Computed properties of HfPt3Si4 (Pm)

HfPt3Si4 was modelled from TiPt3Si4 (Pm; itself made from PtSi by substitution) by replacing Ti by Hf.

Method
r2SCAN: meta-GGA DFT (VASP), gave the structure
PET-OMAD-S: machine-learned potential, relaxed for itself

Computing times, on virtual CPUs of a shared server
Method | k-points | Work | Runs | Total CPU time
r2SCAN (VASP) | 7×11×6 | 3 cells of 8 atoms, relaxed | 20 | 1.8 h
r2SCAN+rVV10 (VASP) | 7×11×6 | 3 cells of 8 atoms, relaxed | 16 | 5.9 h
PET-OMAD-S | n/a | 3 cells of 8 atoms, relaxed, some with phonons and elastic constants | 208 | 1.7 min
This crystal was computed as one of a series. A total includes any relaxation, mostly from another method's geometry, and further runs for band edges, spin states, other properties or references, whose cells and meshes can differ.

The density of states is a broadened average over interpolated bands, and can be 20% or more from the value at the Fermi level itself.

Structure
The crystal is monoclinic (Pm). Its primitive cell in extended XYZ format, in Å:
8
Lattice="5.6661 0 -0.029 0 3.6329 0 -0.032 0 6.2358" pbc="T T T"
Si 3.802 0 0.53
Si 1.759 1.816 5.898
Si 0.941 0 2.504
Si 4.794 1.816 3.516
Hf 2.854 0 4.293
Pt 2.825 1.816 2.009
Pt 5.629 0 4.874
Pt 5.598 1.816 1.175

Stability
At 0 K, PET-OMAD-S finds no imaginary vibration in a supercell of 64 atoms.

Properties
Property | r2SCAN | PET-OMAD-S
Formation energy (eV/atom) | −0.581 | −0.629
Volume per atom (Å³) | 16.04 | 15.71
Bulk modulus (GPa) | n/a | 165
Density of states at E_F (states/eV per atom) | 0.44 | n/a

It has no band gap in r2SCAN, and the states at the Fermi level are mainly Pt d and Hf d.